Relaxed structures: GeBi2Te4

In GeBi2Te4, one Ge atom in 4 was replaced by Mg or Pt. All runs used one cell of 28 atoms, in which the atoms and the lattice relaxed.

Mg substituting for Ge in GeBi2Te4 (R-3m), 1 in 4, relaxed in r2SCAN+rVV10 (VASP):
{"group": "R-3m", "cell": {"a": 8.679, "c": 41.971}, "sites": [["Bi", "6c", 0, 0, 0.4231], ["Bi", "18h", 0.0005, 0.5002, 0.5779], ["Ge", "9e", 0, 0.5, 0], ["Mg", "3a", 0, 0, 0], ["Te", "6c", 0, 0, 0.1305], ["Te", "6c", 0, 0, 0.2941], ["Te", "18h", 0.0004, 0.5002, 0.8695], ["Te", "18h", 0.0014, 0.5007, 0.7055]]}

Mg substituting for Ge in GeBi2Te4 (R-3m), 1 in 4, relaxed in rev-vdW-DF2 (VASP):
{"group": "R-3m", "cell": {"a": 8.727, "c": 41.345}, "sites": [["Bi", "6c", 0, 0, 0.4242], ["Bi", "18h", 0.0004, 0.5002, 0.5763], ["Ge", "9e", 0, 0.5, 0], ["Mg", "3a", 0, 0, 0], ["Te", "6c", 0, 0, 0.1332], ["Te", "6c", 0, 0, 0.2932], ["Te", "18h", 0.0001, 0.5, 0.133], ["Te", "18h", 0.0021, 0.5011, 0.7063]]}

Mg substituting for Ge in GeBi2Te4 (R-3m), 1 in 4, relaxed in BEEF-vdW (VASP):
{"group": "R-3m", "cell": {"a": 8.857, "c": 43.022}, "sites": [["Bi", "6c", 0, 0, 0.4224], ["Bi", "18h", 0.0008, 0.5004, 0.5783], ["Ge", "9e", 0, 0.5, 0], ["Mg", "3a", 0, 0, 0], ["Te", "6c", 0, 0, 0.1293], ["Te", "6c", 0, 0, 0.294], ["Te", "18h", 0.0005, 0.5003, 0.1292], ["Te", "18h", 0.0036, 0.5018, 0.7054]]}

Pt substituting for Ge in GeBi2Te4 (R-3m), 1 in 4, spin-polarized, relaxed in r2SCAN+rVV10 (VASP):
{"group": "R-3m", "cell": {"a": 8.63, "c": 41.773}, "sites": [["Bi", "6c", 0, 0, 0.4201], ["Bi", "18h", 0.0013, 0.5007, 0.5776], ["Ge", "9e", 0, 0.5, 0], ["Pt", "3a", 0, 0, 0], ["Te", "6c", 0, 0, 0.1318], ["Te", "6c", 0, 0, 0.2938], ["Te", "18h", 0.005, 0.5025, 0.1301], ["Te", "18h", 0.017, 0.5085, 0.7037]]}

Pt substituting for Ge in GeBi2Te4 (R-3m), 1 in 4, spin-polarized, relaxed in rev-vdW-DF2 (VASP) (doubtful):
{"group": "R-3m", "cell": {"a": 8.668, "c": 41.02}, "sites": [["Bi", "6c", 0, 0, 0.4219], ["Bi", "18h", 0.0016, 0.5008, 0.5757], ["Ge", "9e", 0, 0.5, 0], ["Pt", "3a", 0, 0, 0], ["Te", "6c", 0, 0, 0.1354], ["Te", "6c", 0, 0, 0.2928], ["Te", "18h", 0.0051, 0.5025, 0.1334], ["Te", "18h", 0.0201, 0.51, 0.7043]]}

Pt substituting for Ge in GeBi2Te4 (R-3m), 1 in 4, spin-polarized, relaxed in BEEF-vdW (VASP) (doubtful):
{"group": "R-3m", "cell": {"a": 8.822, "c": 42.863}, "sites": [["Bi", "6c", 0, 0, 0.4228], ["Bi", "18h", 0.0022, 0.5011, 0.5785], ["Ge", "9e", 0, 0.5, 0], ["Pt", "3a", 0, 0, 0], ["Te", "6c", 0, 0, 0.13], ["Te", "6c", 0, 0, 0.2939], ["Te", "18h", 0, 0.5, 0.1292], ["Te", "18h", 0.0205, 0.5103, 0.703]]}
